Crystal record: Ag3Cu3Sb2 (Pmm2)

Ag3Cu3Sb2 was modelled from Ag3Cu3Sn2 (Pmm2; itself made from Cu3Sn by substitution) by replacing Sn by Sb.

Structure relaxed by LDA in the program GPAW. Relaxed separately: the machine-learned potential PET-OMat-S.

Computing times, on virtual CPUs of a shared server
Method | k-points | One run
LDA (GPAW) | 9×7×8 | 3.2 min on 8 CPUs
PET-OMat-S | n/a | under 1 s on 1 CPU
One run is the wall time to compute the 8-atom cell from scratch, at fixed geometry with those k-points, plus any analysis of its bands, orbitals and charges, which differs between methods.

The density of states is a broadened average over interpolated bands, and can be 20% or more from the value at the Fermi level itself.

Property | LDA | PET-OMat-S
Formation energy (eV/atom) | 0.118 | 0.103
Volume per atom (Å³) | 16.26 | 17.74
Density of states at E_F (states/eV per atom) | 0.27 | n/a

It has no band gap in LDA.

At 0 K, PET-OMat-S finds almost no stiffness against one strain. In LDA it is unstable against its elements.

data_Ag3Cu3Sb2
_symmetry_space_group_name_H-M 'Pmm2'
_symmetry_Int_Tables_number 25
_cell_length_a 4.247
_cell_length_b 5.654
_cell_length_c 5.417
_cell_angle_alpha 90
_cell_angle_beta 90
_cell_angle_gamma 90
loop_
_atom_site_label
_atom_site_fract_x
_atom_site_fract_y
_atom_site_fract_z
Cu1 0.5 0 0.2881
Cu2 0 0.2361 0.1679
Ag1 0.5 0.2426 0.8699
Ag2 0 0.5 0.6984
Sb1 0.5 0.5 0.3253
Sb2 0 0 0.6126